Computed properties of AgSnF3 (P1)

AgSnF3 was built from AgSnCl3 (P1) by replacing Cl by F.

How was it computed?
The geometry is from PBEsol (our DFT code, 420 eV cutoff). Single-point runs followed with the hybrid HSE06 (VASP) and the hybrid ωB97X (VASP).

Computing times, on virtual CPUs of a shared AMD EPYC server
Method | k-points | One run
PBEsol (our DFT code) | 8×6×5 | 40 s on 1 CPU
ωB97X (VASP) | 4×3×3 | not given
HSE06 (VASP) | 4×3×3 | not given
One run is the wall time to compute the 5-atom cell from scratch, at fixed geometry with those k-points, plus any analysis of its bands, orbitals and charges, which differs between methods.

An atom moved by 0.8 Å as the cell relaxed, so its bonds may not be those that it was built with. The cell's proportions changed by 82% as it relaxed. The ωB97X k-mesh misses a band edge, which was reached by a step of 0.69 eV along the PBEsol bands. ωB97X is a long-range-corrected hybrid that was fitted to molecules, and leaves out a solid's screening. ωB97X typically makes a semiconductor's gap 4.2 eV too wide.

Where are the atoms?
The crystal is triclinic (P1). Its primitive cell in extended XYZ format, in Å:
5
Lattice="3.4355 0.0631 0.4204 0.0553 4.5815 -1.0332 1.1656 -0.1588 5.1129" pbc="T T T"
F 3.632 1.998 0.8
F 1.873 0.021 1.197
F 3.353 0.932 3.305
Ag 1.588 4.024 3.471
Sn 1.693 1.879 2.002

What is known of its stability?
At 0 K, PBEsol finds no imaginary vibration at the zone centre.

What does the calculation predict?
Property | Method and value
Band gap (eV) | PBEsol gives 1.47, HSE06 gives 2.73, ωB97X gives 7.40
Formation energy (eV/atom) | PBEsol gives −1.737
Volume per atom (Å³) | PBEsol gives 15.51
Bulk modulus (GPa) | PBEsol gives 34
Harmonic-mean electron mass (m_e) | PBEsol gives 0.415

In PBEsol the gap is indirect; the valence edge is mainly Sn s, F p and Ag d; the conduction edge is mainly Ag s and Sn p. Local-orbital WC in the program SIESTA has no result, as it relaxes the crystal to another structure. r2SCAN in our DFT code has no result, as it relaxes the parent to another structure.